Crystal record: AgCuAl4 (Cmme)

AgCuAl4 was built from AuCuAl4 (Cmme; itself made from Al2Cu by substitution) by replacing Au by Ag.

Structure relaxed by PBEsol in the program GPAW. Relaxed separately: the machine-learned potential PET-MAD-S 1.6, r2SCAN (our DFT code) and PBE (our DFT code).

Computing times, on virtual CPUs of a shared Intel Xeon (Granite Rapids) server
Method | k-points | One run
PBEsol (GPAW) | 8×8×4 | not given
PBE (our DFT code) | 8×8×4 | 42 s on 1 CPU
r2SCAN (our DFT code) | 8×8×4 | 2.3 min on 2 CPUs
PET-MAD-S 1.6 | n/a | under 1 s on 1 CPU
One run is the wall time to compute the 12-atom cell from scratch, at fixed geometry with those k-points, plus any analysis of its bands, orbitals and charges, which differs between methods.

A machine-learned potential finds that this structure, once disturbed, distorts and gains at least 12 meV per atom. The density of states is a broadened average over interpolated bands, and can be 20% or more from the value at the Fermi level itself.

{"space_group": "Cmme (No. 67)", "abc_angstrom": [5.094, 8.623, 8.725], "angles": [90, 90, 90], "sites": [["Al", "4g", 0, 0.75, 0.0772], ["Al", "8m", 0, 0.0929, 0.2354], ["Al", "4g", 0, 0.25, 0.6164], ["Cu", "4a", 0.25, 0, 0], ["Ag", "4b", 0.25, 0, 0.5]]}

Property | Method and value
Formation energy (eV/atom) | PBEsol gives −0.074, PET-MAD-S 1.6 gives −0.019, r2SCAN gives −0.020, PBE gives −0.053
Volume per atom (Å³) | PBEsol gives 15.97, PET-MAD-S 1.6 gives 15.94, r2SCAN gives 15.94, PBE gives 16.45
Density of states within 0.4 eV of E_F (states/eV per atom) | PBEsol gives 0.34, r2SCAN gives 0.31, PBE gives 0.34

It has no band gap in PBEsol.

At 0 K, PET-MAD-S 1.6 finds it unstable, with imaginary vibration at the zone centre (down to 49i cm⁻¹).